Trigonal Ta2Cr3Ru from first principles

Ta2Cr3Ru was modelled from Ta2Cr3Fe (R-3m) by replacing Fe by Ru.

How was it computed?
The geometry is from r2SCAN (VASP, 500 eV cutoff) under symmetry constraints. Single-point runs followed with AM05 (VASP). Values from PBEsol (Quantum ESPRESSO) and the machine-learned potential PET-OMat-S follow a separate relaxation.

Computing times, on virtual CPUs of a shared Intel Xeon server
Method | k-points | One run
r2SCAN (VASP) | 10×10×10 | not given
r2SCAN (GPAW) | 10×10×10 | 2.4 min on 8 CPUs
PBEsol (Quantum ESPRESSO) | 10×10×10 | not given
AM05 (VASP) | 10×10×10 | not given
LAK (VASP) | 10×10×10 | not given
r2SCAN-L (VASP) | 10×10×10 | not given
PET-OMat-S | n/a | under 1 s on 1 CPU
One run is the wall time to compute the 6-atom cell from scratch, at fixed geometry with those k-points, plus any analysis of its bands, orbitals and charges, which differs between methods.

The properties listed below are for a state with no moment on Cr. The density of states is a broadened average over interpolated bands, and can be 20% or more from the value at the Fermi level itself.

Where are the atoms?
The crystal is trigonal (R-3m). Its primitive cell in POSCAR format:
Ta2Cr3Ru
1.0
2.416 1.3949 4.1627
-2.416 1.3949 4.1627
0 -2.7898 4.1627
Cr Ru Ta
3 1 2
Direct
0 0 0.5
0.5 0 0
0 0.5 0
0 0 0
0.3774 0.3774 0.3774
0.6226 0.6226 0.6226

What is known of its stability?
At 0 K, PET-OMat-S finds no imaginary vibration in a supercell of 48 atoms.

What does the calculation predict?
Method | Formation energy (eV/atom) | Volume per atom (Å³) | Bulk modulus (GPa) | Density of states at E_F (states/eV per atom)
r2SCAN | 0.020 | 14.03 | n/a | 1.34
PBEsol | −0.118 | 13.82 | n/a | 1.44
PET-OMat-S | −0.126 | 14.25 | 226 | n/a
AM05 | n/a | n/a | n/a | 1.47

It has no band gap in r2SCAN, and the states at the Fermi level are mainly Cr d and Ta d.